Computed properties of PtN2O2 (R-3m)

The starting structure is a calculated one from the Alexandria database (agm005958301).

VASP relaxed the cell in r2SCAN+D3(BJ), with PBE PAW potentials (N, O, Pt), a 520 eV cutoff, Gaussian smearing of 0.02 eV. That geometry also served for the hybrid HSE06+D3(BJ) (VASP). A copy was also relaxed with rev-vdW-DF2 (VASP).

Computing times, on virtual CPUs of a shared AMD EPYC server
Method | k-points | One run
r2SCAN+D3(BJ) (VASP) | 9×9×9 | 2.9 min on 1 CPU
rev-vdW-DF2 (VASP) | 9×9×9 | 78 s on 1 CPU
revTPSS (VASP) | 9×9×9 | 4 min on 1 CPU
TASK (VASP) | 9×9×9 | 2.1 min on 1 CPU
DD-PBE0 (VASP) | 5×5×5 | 3.5 min on 12 CPUs
HSE06+D3(BJ) (VASP) | 5×5×5 | 4.7 min on 12 CPUs
One run is the wall time to compute the 5-atom cell from scratch, at fixed geometry with those k-points, plus any analysis of its bands, orbitals and charges, which differs between methods. One run of DD-PBE0 (VASP) leaves out the run for its permittivity.

Spin-orbit coupling is left out of the properties listed below, though the crystal holds Pt. Optical values are for the mean permittivity over polarisations, from direct transitions, broadened by 0.1 eV or more, and lack excitons, local fields and phonons. They have a k-mesh of their own (16×16×16), which can leave them a few per cent off. For HSE06+D3(BJ) they come from the transitions of r2SCAN+D3(BJ), all moved by the difference between the direct gaps, which can jump by a few tenths of an eV where that gap changes its k-point or its bands. The onset of absorption is not the band gap. In tests on known crystals, it was typically 23% too low in PBEsol and 8% too low in r2SCAN, but 9% too high with the hybrid HSE06. In tests on transparent crystals, the index at 589 nm was typically 11% too high in PBEsol and 6% too high in r2SCAN, and 3 or 4% off with the hybrid HSE06.

Property | Method and value
Band gap (eV) | r2SCAN+D3(BJ) gives 1.92, HSE06+D3(BJ) gives 3.29, rev-vdW-DF2 gives 1.56
Formation energy (eV/atom) | r2SCAN+D3(BJ) gives −0.330, rev-vdW-DF2 gives −0.352
Volume per atom (Å³) | r2SCAN+D3(BJ) gives 13.45, rev-vdW-DF2 gives 13.72
Onset of strong absorption (10 per μm), in eV | r2SCAN+D3(BJ) gives 2.58, HSE06+D3(BJ) gives 3.91, rev-vdW-DF2 gives 2.18
Reflectance at 589 nm (%) | r2SCAN+D3(BJ) gives 20.2, HSE06+D3(BJ) gives 14.5, rev-vdW-DF2 gives 28.6
Refractive index at 589 nm | r2SCAN+D3(BJ) gives 2.63, HSE06+D3(BJ) gives 2.23, rev-vdW-DF2 gives 3.28

In r2SCAN+D3(BJ) the gap is indirect; the valence edge is mainly Pt d and O p; the conduction edge is mainly Pt d and O p. Local-orbital vdW-DF-cx in the program SIESTA disagrees on the formation energy, giving −0.493 eV/atom.

At 0 K, rev-vdW-DF2 finds no imaginary vibration at the zone centre.

Trigonal, R-3m (No. 166, hexagonal axes), with a = 3.145 Å, c = 23.550 Å
N 6c (0, 0, 0.4765)
O 6c (0, 0, 0.2941)
Pt 3a (0, 0, 0)

Pt has 6 O at 2.04 Å.